Relaxed structures: Pd3AuTe8

One point defect at a time was put into Pd3AuTe8: Au-on-Pd antisite (site 2 of 2); Te vacancy (site 3 of 3). The perfect cell has 36 atoms. Its lattice was held, and the atoms relaxed.

Pd3AuTe8 (C2/m), relaxed in r2SCAN+rVV10:
{"group": "C2/m", "cell": {"a": 10.282, "b": 8.158, "c": 8.733, "beta": 125.64}, "sites": [["Au", "2d", 0, 0.5, 0.5], ["Pd", "2c", 0, 0, 0.5], ["Pd", "4e", 0.25, 0.25, 0], ["Te", "4i", 0.0335, 0.5, 0.8501], ["Te", "4i", 0.0347, 0, 0.8363], ["Te", "8j", 0.2188, 0.2442, 0.6698]]}

A neutral Au-on-Pd antisite (site 2 of 2) in Pd3AuTe8 (C2/m), 36-atom cell, relaxed in r2SCAN (doubtful: the cell, or its vacuum, may be too small for this result):
{"group": "C2/m", "cell": {"a": 10.464, "b": 24.554, "c": 8.878, "beta": 126.0}, "sites": [["Au", "2c", 0, 0, 0.5], ["Au", "2d", 0, 0.5, 0.5], ["Au", "4h", 0, 0.1664, 0.5], ["Pd", "4e", 0.25, 0.25, 0], ["Pd", "4h", 0, 0.3324, 0.5], ["Pd", "8j", 0.2453, 0.4164, 0.9932], ["Te", "4i", 0.1708, 0.5, 0.1337], ["Te", "4i", 0.1769, 0, 0.1422], ["Te", "8j", 0.039, 0.0835, 0.3231], ["Te", "8j", 0.0429, 0.2498, 0.3289], ["Te", "8j", 0.0447, 0.4149, 0.3336], ["Te", "8j", 0.1726, 0.3333, 0.1349], ["Te", "8j", 0.2008, 0.1672, 0.1675]]}

A neutral Au-on-Pd antisite (site 2 of 2) in Pd3AuTe8 (C2/m), 36-atom cell, relaxed in PBEsol (doubtful: the cell, or its vacuum, may be too small for this result):
{"group": "C2/m", "cell": {"a": 10.113, "b": 24.43, "c": 8.666, "beta": 125.4}, "sites": [["Au", "2c", 0, 0, 0.5], ["Au", "2d", 0, 0.5, 0.5], ["Au", "4h", 0, 0.1671, 0.5], ["Pd", "4e", 0.25, 0.25, 0], ["Pd", "4h", 0, 0.3332, 0.5], ["Pd", "8j", 0.2486, 0.4164, 0.9969], ["Te", "4i", 0.0316, 0.5, 0.8448], ["Te", "4i", 0.0366, 0, 0.8533], ["Te", "8j", 0.0327, 0.3334, 0.8347], ["Te", "8j", 0.0329, 0.167, 0.8468], ["Te", "8j", 0.2203, 0.4139, 0.6699], ["Te", "8j", 0.2216, 0.2525, 0.6717], ["Te", "8j", 0.2272, 0.0833, 0.6774]]}

A neutral Te vacancy (site 3 of 3) in Pd3AuTe8 (C2/m), 36-atom cell, relaxed in r2SCAN:
35
Lattice="-4.0814 3.2208 -7.2152 4.1108 -3.2888 -7.1483 -11.7341 -6.3572 -0.0036" pbc="T T T"
Te -2.402 -0.747 -13.313
Te -8.126 -4.109 -12.029
Te 1.023 -0.904 -11.971
Pd -1.303 -1.612 -10.887
Au -10.443 -4.847 -10.769
Pd -7.923 -1.609 -10.777
Au -3.758 -4.844 -10.746
Te -6.07 -5.587 -9.515
Te -10.237 -2.422 -9.548
Te -3.413 -2.441 -9.5
Te -0.968 0.636 -9.51
Te -6.849 -2.475 -8.438
Te -4.152 0.66 -8.18
Te -9.314 -5.763 -8.094
Te -2.602 -5.727 -8.071
Pd -9.178 -3.168 -7.181
Pd -6.603 0.005 -7.228
Pd -4.064 3.2 -7.238
Pd -5.097 -6.442 -7.147
Pd -11.711 -6.341 -7.146
Pd -2.578 -3.257 -7.132
Te -2.367 -0.752 -6.304
Te -7.566 -7.156 -6.205
Te -9.037 -0.598 -6.249
Te -5.049 -4.039 -5.862
Te -11.504 -3.752 -5.886
Te -10.693 -7.182 -4.853
Te -1.522 -4.05 -4.84
Te -8.069 -3.984 -4.848
Te -5.581 -0.753 -4.813
Pd -10.454 -4.741 -3.585
Au -1.259 -1.624 -3.593
Te -3.591 -2.374 -2.378
Te -1.052 0.821 -2.387
Te -9.36 -5.583 -1.246

A neutral Te vacancy (site 3 of 3) in Pd3AuTe8 (C2/m), 36-atom cell, relaxed in PBEsol:
35
Lattice="-3.9249 3.0969 -7.078 3.9923 -3.1943 -7.0488 -11.558 -6.4178 0.0152" pbc="T T T"
Te -2.316 -0.801 -13.102
Te -7.884 -4.152 -11.805
Te 1.059 -0.969 -11.763
Pd -1.266 -1.628 -10.692
Au -10.256 -4.915 -10.577
Au -3.735 -4.836 -10.572
Pd -7.714 -1.713 -10.584
Te -6.08 -5.608 -9.366
Te -10.03 -2.451 -9.38
Te -3.402 -2.371 -9.337
Te -1.021 0.626 -9.347
Te -6.678 -2.562 -8.227
Te -9.19 -5.806 -8.083
Te -2.618 -5.664 -8.079
Te -4.065 0.605 -8.146
Pd -15.462 -3.332 -7.075
Pd -9 -3.275 -7.053
Pd -6.442 -0.109 -7.08
Pd -11.523 -6.413 -7.008
Pd -5.038 -6.416 -7.038
Pd -2.551 -3.25 -7.013
Te -7.451 -7.161 -5.985
Te -8.817 -0.753 -6.01
Te -2.27 -0.816 -6.037
Te -4.934 -4.022 -5.829
Te -11.306 -3.913 -5.834
Te -10.432 -7.243 -4.759
Te -1.49 -4.117 -4.764
Te -7.939 -4.129 -4.741
Te -5.378 -0.851 -4.705
Pd -10.272 -4.841 -3.51
Au -1.23 -1.634 -3.53
Te -12.585 -5.54 -2.334
Te -3.628 -2.394 -2.339
Te -9.204 -5.65 -1.154

A neutral Te vacancy (site 3 of 3) in Pd3AuTe8 (C2/m), 36-atom cell, relaxed in r2SCAN+rVV10:
35
Lattice="-3.985 3.1445 -7.1066 4.0652 -3.2524 -7.0884 -11.6378 -6.3818 0.0207" pbc="T T T"
Te -2.37 -0.762 -13.24
Te -7.961 -4.161 -11.853
Te 1.073 -0.975 -11.806
Pd -1.26 -1.637 -10.753
Au -10.316 -4.902 -10.617
Au -3.712 -4.856 -10.618
Te -6.054 -5.608 -9.415
Te -10.109 -2.446 -9.424
Te -3.387 -2.413 -9.391
Te -0.98 0.615 -9.4
Te -6.734 -2.53 -8.278
Te -9.221 -5.806 -8.051
Te -2.577 -5.708 -8.052
Te -4.091 0.621 -8.132
Pd -5.047 -6.44 -7.065
Pd -9.063 -3.231 -7.074
Pd -6.503 -0.06 -7.113
Pd -3.969 3.128 -7.123
Pd -11.586 -6.399 -7.036
Pd -2.53 -3.267 -7.047
Te -7.495 -7.169 -6.058
Te -2.297 -0.799 -6.132
Te -8.903 -0.678 -6.077
Te -4.98 -4.039 -5.836
Te -11.384 -3.834 -5.835
Te -10.528 -7.222 -4.76
Te -7.972 -4.07 -4.755
Te -1.483 -4.103 -4.77
Te -5.446 -0.811 -4.708
Pd -10.353 -4.793 -3.519
Pd -3.806 -4.817 -3.52
Au -1.237 -1.633 -3.545
Te -3.628 -2.356 -2.358
Te -12.707 -5.518 -2.348
Te -9.273 -5.62 -1.171
